Relaxed structures: In2Ga4PAs5

The amount of Pb in In2Ga4PAs5 was varied, by putting it in place of one In atom (next to 1 As and 3 P) in cells of 48 and 24 atoms. In each cell the atoms and the lattice relaxed.

In2Ga4PAs5 (P3m1), relaxed in r2SCAN:
{"group": "P3m1", "cell": {"a": 4.073, "c": 20.203}, "sites": [["As", "1a", 0, 0, 0.6261], ["As", "1a", 0, 0, 0.949], ["As", "1c", "2/3", "1/3", 0.1308], ["As", "1c", "2/3", "1/3", 0.4642], ["As", "1c", "2/3", "1/3", 0.7881], ["Ga", "1a", 0, 0, 0.1707], ["Ga", "1a", 0, 0, 0.504], ["Ga", "1a", 0, 0, 0.8278], ["Ga", "1c", "2/3", "1/3", 0.666], ["In", "1c", "2/3", "1/3", 0.0001], ["In", "1c", "2/3", "1/3", 0.3333], ["P", "1a", 0, 0, 0.2879]]}

In2Ga4PAs5 (P3m1), relaxed in PBEsol:
{"group": "P3m1", "cell": {"a": 4.064, "c": 20.165}, "sites": [["As", "1a", 0, 0, 0.6259], ["As", "1a", 0, 0, 0.9491], ["As", "1c", "2/3", "1/3", 0.1311], ["As", "1c", "2/3", "1/3", 0.464], ["As", "1c", "2/3", "1/3", 0.7881], ["Ga", "1a", 0, 0, 0.1709], ["Ga", "1a", 0, 0, 0.5036], ["Ga", "1a", 0, 0, 0.8276], ["Ga", "1c", "2/3", "1/3", 0.6657], ["In", "1c", "2/3", "1/3", 0.0008], ["In", "1c", "2/3", "1/3", 0.3333], ["P", "1a", 0, 0, 0.2881]]}

In2Ga4PAs5 (P3m1), relaxed in r2SCAN+rVV10:
{"group": "P3m1", "cell": {"a": 4.056, "c": 20.137}, "sites": [["As", "1a", 0, 0, 0.6261], ["As", "1a", 0, 0, 0.9489], ["As", "1c", "2/3", "1/3", 0.1307], ["As", "1c", "2/3", "1/3", 0.4643], ["As", "1c", "2/3", "1/3", 0.7881], ["Ga", "1a", 0, 0, 0.1706], ["Ga", "1a", 0, 0, 0.504], ["Ga", "1a", 0, 0, 0.8277], ["Ga", "1c", "2/3", "1/3", 0.666], ["In", "1c", "2/3", "1/3", 0.0003], ["In", "1c", "2/3", "1/3", 0.3335], ["P", "1a", 0, 0, 0.2878]]}

In2Ga4PAs5 (P3m1), relaxed in HSE06:
{"group": "P3m1", "cell": {"a": 4.084, "c": 20.202}, "sites": [["As", "1a", 0, 0, 0.6261], ["As", "1a", 0, 0, 0.9496], ["As", "1c", "2/3", "1/3", 0.1308], ["As", "1c", "2/3", "1/3", 0.4639], ["As", "1c", "2/3", "1/3", 0.7884], ["Ga", "1a", 0, 0, 0.1706], ["Ga", "1a", 0, 0, 0.5036], ["Ga", "1a", 0, 0, 0.8279], ["Ga", "1c", "2/3", "1/3", 0.6659], ["In", "1c", "2/3", "1/3", 0.0001], ["In", "1c", "2/3", "1/3", 0.3329], ["P", "1a", 0, 0, 0.2882]]}

In2Ga4PAs5 (P3m1), relaxed in HSE12s:
{"group": "P3m1", "cell": {"a": 4.08, "c": 20.177}, "sites": [["As", "1a", 0, 0, 0.6261], ["As", "1a", 0, 0, 0.9497], ["As", "1c", "2/3", "1/3", 0.1307], ["As", "1c", "2/3", "1/3", 0.4639], ["As", "1c", "2/3", "1/3", 0.7884], ["Ga", "1a", 0, 0, 0.1706], ["Ga", "1a", 0, 0, 0.5036], ["Ga", "1a", 0, 0, 0.828], ["Ga", "1c", "2/3", "1/3", 0.6659], ["In", "1c", "2/3", "1/3", 0.0001], ["In", "1c", "2/3", "1/3", 0.3329], ["P", "1a", 0, 0, 0.2882]]}

Pb substituting for In (next to 1 As and 3 P) in In2Ga4PAs5 (P3m1), 12.5% Pb, spin-polarized, relaxed in r2SCAN:
{"group": "P3m1", "cell": {"a": 8.174, "c": 20.29}, "sites": [["As", "1a", 0, 0, 0.1308], ["As", "1a", 0, 0, 0.4721], ["As", "1a", 0, 0, 0.788], ["As", "1c", "2/3", "1/3", 0.6269], ["As", "1c", "2/3", "1/3", 0.9484], ["As", "3d", 0.1663, 0.3326, 0.9488], ["As", "3d", 0.1673, 0.3345, 0.6274], ["As", "3d", 0.5, 0.0001, 0.7887], ["As", "3d", 0.5001, 0.0003, 0.4646], ["As", "3d", 0.5007, 0.0013, 0.1292], ["Ga", "1a", 0, 0, 0.6661], ["Ga", "1c", "2/3", "1/3", 0.1696], ["Ga", "1c", "2/3", "1/3", 0.505], ["Ga", "1c", "2/3", "1/3", 0.8276], ["Ga", "3d", 0.1664, 0.3328, 0.8278], ["Ga", "3d", 0.168, 0.336, 0.1681], ["Ga", "3d", 0.1685, 0.3369, 0.5059], ["Ga", "3d", 0.5001, 0.0002, 0.6672], ["In", "1a", 0, 0, 0.0002], ["In", "3d", 0.5002, 0.0004, 0.9989], ["In", "3d", 0.5009, 0.0018, 0.3339], ["P", "1c", "2/3", "1/3", 0.2872], ["P", "3d", 0.1731, 0.3461, 0.2849], ["Pb", "1a", 0, 0, 0.3341]]}

Pb substituting for In (next to 1 As and 3 P) in In2Ga4PAs5 (P3m1), 12.5% Pb, spin-polarized, relaxed in PBEsol:
{"group": "P3m1", "cell": {"a": 8.168, "c": 20.158}, "sites": [["As", "1a", 0, 0, 0.1312], ["As", "1a", 0, 0, 0.4705], ["As", "1a", 0, 0, 0.7881], ["As", "1c", "2/3", "1/3", 0.6275], ["As", "1c", "2/3", "1/3", 0.9484], ["As", "3d", 0.0003, 0.5001, 0.7885], ["As", "3d", 0.1663, 0.3327, 0.9489], ["As", "3d", 0.167, 0.3339, 0.6275], ["As", "3d", 0.5004, 0.0008, 0.4652], ["As", "3d", 0.5006, 0.0011, 0.1297], ["Ga", "1a", 0, 0, 0.6656], ["Ga", "1c", "2/3", "1/3", 0.1695], ["Ga", "1c", "2/3", "1/3", 0.5055], ["Ga", "1c", "2/3", "1/3", 0.8268], ["Ga", "3d", 0, 0.5, 0.6662], ["Ga", "3d", 0.1665, 0.3329, 0.8271], ["Ga", "3d", 0.1678, 0.3355, 0.1681], ["Ga", "3d", 0.1686, 0.3371, 0.5055], ["In", "1a", 0, 0, 0], ["In", "3d", 0.5002, 0.0004, 0.9988], ["In", "3d", 0.5015, 0.003, 0.3346], ["P", "1c", "2/3", "1/3", 0.2875], ["P", "3d", 0.1732, 0.3463, 0.2858], ["Pb", "1a", 0, 0, 0.3335]]}

Pb substituting for In (next to 1 As and 3 P) in In2Ga4PAs5 (P3m1), 12.5% Pb, spin-polarized, relaxed in r2SCAN+rVV10:
{"group": "P3m1", "cell": {"a": 8.139, "c": 20.22}, "sites": [["As", "1a", 0, 0, 0.1309], ["As", "1a", 0, 0, 0.472], ["As", "1a", 0, 0, 0.788], ["As", "1c", "2/3", "1/3", 0.6269], ["As", "1c", "2/3", "1/3", 0.9482], ["As", "3d", 0.1663, 0.3326, 0.9487], ["As", "3d", 0.1673, 0.3345, 0.6274], ["As", "3d", 0.5, 0, 0.7887], ["As", "3d", 0.5002, 0.0003, 0.4647], ["As", "3d", 0.5007, 0.0014, 0.1292], ["Ga", "1a", 0, 0, 0.6661], ["Ga", "1c", "2/3", "1/3", 0.1695], ["Ga", "1c", "2/3", "1/3", 0.5051], ["Ga", "1c", "2/3", "1/3", 0.8275], ["Ga", "3d", 0.1664, 0.3328, 0.8278], ["Ga", "3d", 0.168, 0.336, 0.168], ["Ga", "3d", 0.1685, 0.337, 0.5059], ["Ga", "3d", 0.5001, 0.0002, 0.6672], ["In", "1a", 0, 0, 0.0004], ["In", "3d", 0.5002, 0.0004, 0.999], ["In", "3d", 0.501, 0.0019, 0.3341], ["P", "1c", "2/3", "1/3", 0.2871], ["P", "3d", 0.1731, 0.3462, 0.2848], ["Pb", "1a", 0, 0, 0.3342]]}

Pb substituting for In (next to 1 As and 3 P) in In2Ga4PAs5 (P3m1), 25% Pb, spin-polarized, relaxed in r2SCAN:
24
Lattice="4.0775 0 0 -2.0387 3.5312 0 0 0 41.1115" pbc="T T T"
As 2.039 1.177 2.416
Ga 0 0 3.203
P 0 0 5.565
Pb 2.039 1.177 6.839
As 2.039 1.177 9.873
Ga 0 0 10.66
As 0 0 13.138
Ga 2.039 1.177 13.937
As 2.039 1.177 16.407
Ga 0 0 17.208
As 0 0 19.658
In 2.039 1.177 20.689
As 2.039 1.177 23.329
Ga 0 0 24.132
P 0 0 26.501
In 2.039 1.177 27.414
As 2.039 1.177 30.061
Ga 0 0 30.861
As 0 0 33.33
Ga 2.039 1.177 34.133
As 2.039 1.177 36.602
Ga 0 0 37.399
As 0 0 39.852
In 2.039 1.177 40.882

Pb substituting for In (next to 1 As and 3 P) in In2Ga4PAs5 (P3m1), 25% Pb, spin-polarized, relaxed in PBEsol:
24
Lattice="4.0686 0 0 -2.0343 3.5235 0 0 0 40.9179" pbc="T T T"
As 2.034 1.175 2.43
Ga 0 0 3.206
P 0 0 5.564
Pb 2.034 1.175 6.823
As 2.034 1.175 9.797
Ga 0 0 10.585
As 0 0 13.054
Ga 2.034 1.175 13.849
As 2.034 1.175 16.314
Ga 0 0 17.112
As 0 0 19.559
In 2.034 1.175 20.587
As 2.034 1.175 23.215
Ga 0 0 24.013
P 0 0 26.377
In 2.034 1.175 27.282
As 2.034 1.175 29.918
Ga 0 0 30.712
As 0 0 33.178
Ga 2.034 1.175 33.975
As 2.034 1.175 36.441
Ga 0 0 37.233
As 0 0 39.684
In 2.034 1.175 40.71

Pb substituting for In (next to 1 As and 3 P) in In2Ga4PAs5 (P3m1), 25% Pb, spin-polarized, relaxed in r2SCAN+rVV10:
24
Lattice="4.06 0 0 -2.03 3.5161 0 0 0 40.9582" pbc="T T T"
As 2.03 1.172 2.414
Ga 0 0 3.196
P 0 0 5.551
Pb 2.03 1.172 6.825
As 2.03 1.172 9.827
Ga 0 0 10.612
As 0 0 13.081
Ga 2.03 1.172 13.879
As 2.03 1.172 16.339
Ga 0 0 17.137
As 0 0 19.578
In 2.03 1.172 20.611
As 2.03 1.172 23.239
Ga 0 0 24.039
P 0 0 26.4
In 2.03 1.172 27.315
As 2.03 1.172 29.951
Ga 0 0 30.748
As 0 0 33.208
Ga 2.03 1.172 34.008
As 2.03 1.172 36.468
Ga 0 0 37.263
As 0 0 39.706
In 2.03 1.172 40.738
